Relaxed structures: LiRhSe2

In LiRhSe2, every Li atom was replaced by Cu or Ag. Each began in the structure of LiRhSe2, and the atoms and the lattice relaxed within its symmetry.

LiRhSe2 (R-3m), relaxed in PBEsol (VASP):
{"group": "R-3m", "cell": {"a": 3.724, "c": 17.893}, "sites": [["Li", "3a", 0, 0, 0], ["Rh", "3b", 0, 0, 0.5], ["Se", "6c", 0, 0, 0.2371]]}

LiRhSe2 (R-3m), relaxed in LDA (GPAW):
{"group": "R-3m", "cell": {"a": 3.699, "c": 17.648}, "sites": [["Li", "3a", 0, 0, 0], ["Rh", "3b", 0, 0, 0.5], ["Se", "6c", 0, 0, 0.2379]]}

LiRhSe2 (R-3m), relaxed in rSCAN (VASP):
{"group": "R-3m", "cell": {"a": 3.728, "c": 18.263}, "sites": [["Li", "3a", 0, 0, 0], ["Rh", "3b", 0, 0, 0.5], ["Se", "6c", 0, 0, 0.2378]]}

LiRhSe2 (R-3m), relaxed in MS0 (VASP):
{"group": "R-3m", "cell": {"a": 3.717, "c": 18.349}, "sites": [["Li", "3a", 0, 0, 0], ["Rh", "3b", 0, 0, 0.5], ["Se", "6c", 0, 0, 0.2372]]}

CuRhSe2 (R-3m), unstable to distortion according to a learned potential, relaxed in r2SCAN (VASP):
{"group": "R-3m", "cell": {"a": 3.636, "c": 17.948}, "sites": [["Cu", "3a", 0, 0, 0], ["Rh", "3b", 0, 0, 0.5], ["Se", "6c", 0, 0, 0.2457]]}

CuRhSe2 (R-3m), unstable to distortion according to a learned potential, relaxed in PBEsol (VASP):
{"group": "R-3m", "cell": {"a": 3.6, "c": 17.693}, "sites": [["Cu", "3a", 0, 0, 0], ["Rh", "3b", 0, 0, 0.5], ["Se", "6c", 0, 0, 0.2464]]}

AgRhSe2 (R-3m), unstable to distortion according to a learned potential, relaxed in PBEsol (VASP):
{"group": "R-3m", "cell": {"a": 3.621, "c": 19.718}, "sites": [["Ag", "3a", 0, 0, 0], ["Rh", "3b", 0, 0, 0.5], ["Se", "6c", 0, 0, 0.2354]]}

AgRhSe2 (R-3m), unstable to distortion according to a learned potential, relaxed in LDA (GPAW):
{"group": "R-3m", "cell": {"a": 3.597, "c": 19.372}, "sites": [["Ag", "3a", 0, 0, 0], ["Rh", "3b", 0, 0, 0.5], ["Se", "6c", 0, 0, 0.2368]]}

AgRhSe2 (R-3m), unstable to distortion according to a learned potential, relaxed in rSCAN (VASP):
{"group": "R-3m", "cell": {"a": 3.678, "c": 19.895}, "sites": [["Ag", "3a", 0, 0, 0], ["Rh", "3b", 0, 0, 0.5], ["Se", "6c", 0, 0, 0.2342]]}

AgRhSe2 (R-3m), unstable to distortion according to a learned potential, relaxed in MS0 (VASP):
{"group": "R-3m", "cell": {"a": 3.668, "c": 19.917}, "sites": [["Ag", "3a", 0, 0, 0], ["Rh", "3b", 0, 0, 0.5], ["Se", "6c", 0, 0, 0.2337]]}
